Relaxed structures: Sc2VN3

A uniaxial stress strained Sc2VN3 along [11-20]. Positive strain is tensile. Indices refer to the conventional cell of the ordered crystal (P-3m1). On the cubic axes of the simpler crystal in which Sc and V aren't told apart, [11-20] is of the type <110>. The atoms and the rest of the lattice relaxed, so that the only stress is the imposed one.

Sc2VN3 (P-3m1), +1.2% uniaxial strain along [11-20], relaxed in LDA (VASP):
{"group": "C2/m", "cell": {"a": 5.233, "b": 3.066, "c": 7.414, "beta": 90.07}, "sites": [["N", "2a", 0, 0, 0], ["N", "4i", 0.1673, 0.5, 0.6499], ["Sc", "4i", 0.1666, 0.5, 0.1745], ["V", "2c", 0, 0, 0.5]]}

Sc2VN3 (P-3m1), +2.4% uniaxial strain along [11-20], relaxed in LDA (VASP):
{"group": "C2/m", "cell": {"a": 5.219, "b": 3.102, "c": 7.396, "beta": 90.13}, "sites": [["N", "2a", 0, 0, 0], ["N", "4i", 0.1679, 0.5, 0.6499], ["Sc", "4i", 0.1665, 0.5, 0.1746], ["V", "2c", 0, 0, 0.5]]}

Sc2VN3 (P-3m1), +3.6% uniaxial strain along [11-20], relaxed in LDA (VASP):
{"group": "C2/m", "cell": {"a": 5.206, "b": 3.138, "c": 7.379, "beta": 90.17}, "sites": [["N", "2a", 0, 0, 0], ["N", "4i", 0.1686, 0.5, 0.6499], ["Sc", "4i", 0.1664, 0.5, 0.1747], ["V", "2c", 0, 0, 0.5]]}

Sc2VN3 (P-3m1), +3.6% uniaxial strain along [11-20], other dimensions held, relaxed in LDA (VASP):
{"group": "C2/m", "cell": {"a": 5.247, "b": 3.138, "c": 7.433, "beta": 90.0}, "sites": [["N", "2a", 0, 0, 0], ["N", "4i", 0.1683, 0.5, 0.6499], ["Sc", "4i", 0.1664, 0.5, 0.1746], ["V", "2c", 0, 0, 0.5]]}
